Relaxed structures: Ti4MoCo

In Ti4MoCo, every Mo atom was replaced by Mn, W or Re. Each began in the structure of Ti4MoCo, and the atoms and the lattice relaxed within its symmetry.

Ti4MoCo (Cmmm), relaxed in PBEsol:
{"group": "Cmmm", "cell": {"a": 4.322, "b": 9.47, "c": 4.319}, "sites": [["Co", "2c", 0, 0.5, 0.5], ["Mo", "2a", 0, 0, 0], ["Ti", "4i", 0, 0.3449, 0], ["Ti", "4j", 0, 0.1541, 0.5]]}

Ti4MoCo (Cmmm), relaxed in HSE06:
{"group": "Cmmm", "cell": {"a": 4.335, "b": 9.65, "c": 4.329}, "sites": [["Co", "2c", 0, 0.5, 0.5], ["Mo", "2a", 0, 0, 0], ["Ti", "4i", 0, 0.3465, 0], ["Ti", "4j", 0, 0.1516, 0.5]]}

Ti4MoCo (Cmmm), relaxed in HISS+SOC:
{"group": "Cmmm", "cell": {"a": 4.324, "b": 9.65, "c": 4.326}, "sites": [["Co", "2c", 0, 0.5, 0.5], ["Mo", "2a", 0, 0, 0], ["Ti", "4i", 0, 0.3471, 0], ["Ti", "4j", 0, 0.1509, 0.5]]}

Ti4MnCo (Cmmm), relaxed in PBEsol:
{"group": "Cmmm", "cell": {"a": 4.196, "b": 9.415, "c": 4.188}, "sites": [["Co", "2c", 0, 0.5, 0.5], ["Mn", "2a", 0, 0, 0], ["Ti", "4i", 0, 0.3461, 0], ["Ti", "4j", 0, 0.1525, 0.5]]}

Ti4MnCo (Cmmm), relaxed in HISS+SOC:
{"group": "Cmmm", "cell": {"a": 4.208, "b": 9.589, "c": 4.187}, "sites": [["Co", "2c", 0, 0.5, 0.5], ["Mn", "2a", 0, 0, 0], ["Ti", "4i", 0, 0.3471, 0], ["Ti", "4j", 0, 0.1512, 0.5]]}

Ti4WCo (Cmmm), relaxed in PBEsol:
{"group": "Cmmm", "cell": {"a": 4.337, "b": 9.464, "c": 4.348}, "sites": [["Co", "2c", 0, 0.5, 0.5], ["Ti", "4i", 0, 0.3435, 0], ["Ti", "4j", 0, 0.1544, 0.5], ["W", "2a", 0, 0, 0]]}

Ti4WCo (Cmmm), relaxed in HISS+SOC:
{"group": "Cmmm", "cell": {"a": 4.351, "b": 9.666, "c": 4.362}, "sites": [["Co", "2c", 0, 0.5, 0.5], ["Ti", "4i", 0, 0.345, 0], ["Ti", "4j", 0, 0.1511, 0.5], ["W", "2a", 0, 0, 0]]}

Ti4ReCo (Cmmm), relaxed in PBEsol:
{"group": "Cmmm", "cell": {"a": 4.293, "b": 9.48, "c": 4.294}, "sites": [["Co", "2c", 0, 0.5, 0.5], ["Re", "2a", 0, 0, 0], ["Ti", "4i", 0, 0.3439, 0], ["Ti", "4j", 0, 0.1556, 0.5]]}

Ti4ReCo (Cmmm), relaxed in HSE06:
{"group": "Cmmm", "cell": {"a": 4.291, "b": 9.677, "c": 4.293}, "sites": [["Co", "2c", 0, 0.5, 0.5], ["Re", "2a", 0, 0, 0], ["Ti", "4i", 0, 0.3443, 0], ["Ti", "4j", 0, 0.154, 0.5]]}

Ti4ReCo (Cmmm), relaxed in HISS+SOC:
{"group": "Cmmm", "cell": {"a": 4.288, "b": 9.672, "c": 4.299}, "sites": [["Co", "2c", 0, 0.5, 0.5], ["Re", "2a", 0, 0, 0], ["Ti", "4i", 0, 0.344, 0], ["Ti", "4j", 0, 0.1532, 0.5]]}
